Relaxed structures: Pt2Ga3

The outermost plane of Ga on both faces of a (0001) film of Pt2Ga3 was replaced by Al, Ge or In. The film has 10 atoms in its cell. They relaxed, at the in-plane lattice that an earlier step gave it.

A (0001) film of Pt2Ga3, about 10 Å thick, relaxed in PBEsol (VASP):
10
Lattice="4.2541 0 0 -2.1271 3.6842 0 0 0 21.9371" pbc="T T F"
Ga 0 2.456 6.579
Pt 2.127 1.228 7.425
Ga 0 0 8.269
Pt 0 2.456 9.271
Ga 2.127 1.228 10.153
Ga 0 2.456 11.785
Pt 2.127 1.228 12.666
Ga 0 0 13.668
Pt 0 2.456 14.512
Ga 2.127 1.228 15.358

A (0001) film of Pt2Ga3, about 10 Å thick, with Al for the outermost Ga, relaxed in PBEsol (VASP):
10
Lattice="4.2541 0 0 -2.1271 3.6842 0 0 0 21.8093" pbc="T T F"
Al 0 2.456 6.57
Pt 2.127 1.228 7.336
Ga 0 0 8.187
Pt 0 2.456 9.185
Ga 2.127 1.228 10.091
Ga 0 2.456 11.718
Pt 2.127 1.228 12.624
Ga 0 0 13.622
Pt 0 2.456 14.474
Al 2.127 1.228 15.239

A (0001) film of Pt2Ga3, about 10 Å thick, with Ge for the outermost Ga, relaxed in PBEsol (VASP):
10
Lattice="4.2541 0 0 -2.1271 3.6842 0 0 0 21.8093" pbc="T T F"
Ge 0 2.456 6.451
Pt 2.127 1.228 7.401
Ga 0 0 8.192
Pt 0 2.456 9.169
Ga 2.127 1.228 10.101
Ga 0 2.456 11.709
Pt 2.127 1.228 12.641
Ga 0 0 13.617
Pt 0 2.456 14.408
Ge 2.127 1.228 15.358

A (0001) film of Pt2Ga3, about 10 Å thick, with In for the outermost Ga, relaxed in PBEsol (VASP):
10
Lattice="4.2541 0 0 -2.1271 3.6842 0 0 0 21.8093" pbc="T T F"
In 0 2.456 6.263
Pt 2.127 1.228 7.431
Ga 0 0 8.267
Pt 0 2.456 9.214
Ga 2.127 1.228 10.107
Ga 0 2.456 11.703
Pt 2.127 1.228 12.596
Ga 0 0 13.542
Pt 0 2.456 14.379
In 2.127 1.228 15.547
